Computed properties of BaZrGa6 (P4/mmm)

This crystal was modelled from BaZrIn6 (P4/mmm; itself made from LaIn3 by substitution) by replacing In by Ga.

The geometry is from PBEsol (VASP, 450 eV cutoff) under symmetry constraints. Values from the machine-learned potential PET-OMat-S follow a separate relaxation.

Computing times, on virtual CPUs of a shared server
Method | k-points | One run
PBEsol (VASP) | 9×9×5 | 3.5 min on 1 CPU
PET-OMat-S | n/a | under 1 s on 1 CPU
One run is the wall time to compute the 8-atom cell from scratch, at fixed geometry with those k-points, plus any analysis of its bands, orbitals and charges, which differs between methods.

A machine-learned potential finds that this structure, once disturbed, distorts and gains at least 114 meV per atom. The density of states is a broadened average over interpolated bands, and can be 20% or more from the value at the Fermi level itself.

Property | Method and value
Formation energy (eV/atom) | PBEsol gives −0.267, PET-OMat-S gives −0.253
Volume per atom (Å³) | PBEsol gives 20.21, PET-OMat-S gives 21.48
Bulk modulus (GPa) | PET-OMat-S gives 55
Density of states at E_F (states/eV per atom) | PBEsol gives 0.48

It has no band gap in PBEsol, and the states at the Fermi level are mainly Ga p and Zr d.

At 0 K, PET-OMat-S finds it unstable, with imaginary vibration at the zone centre (down to 67i cm⁻¹).

The crystal is tetragonal (P4/mmm). Its primitive cell in POSCAR format:
BaZrGa6
1.0
0 4.3084 0
0 0 4.3084
8.7091 0 0
Zr Ga Ba
1 6 1
Direct
0 0 0.5
0 0.5 0.2748
0.5 0.5 0
0.5 0 0.2748
0 0.5 0.7252
0.5 0.5 0.5
0.5 0 0.7252
0 0 0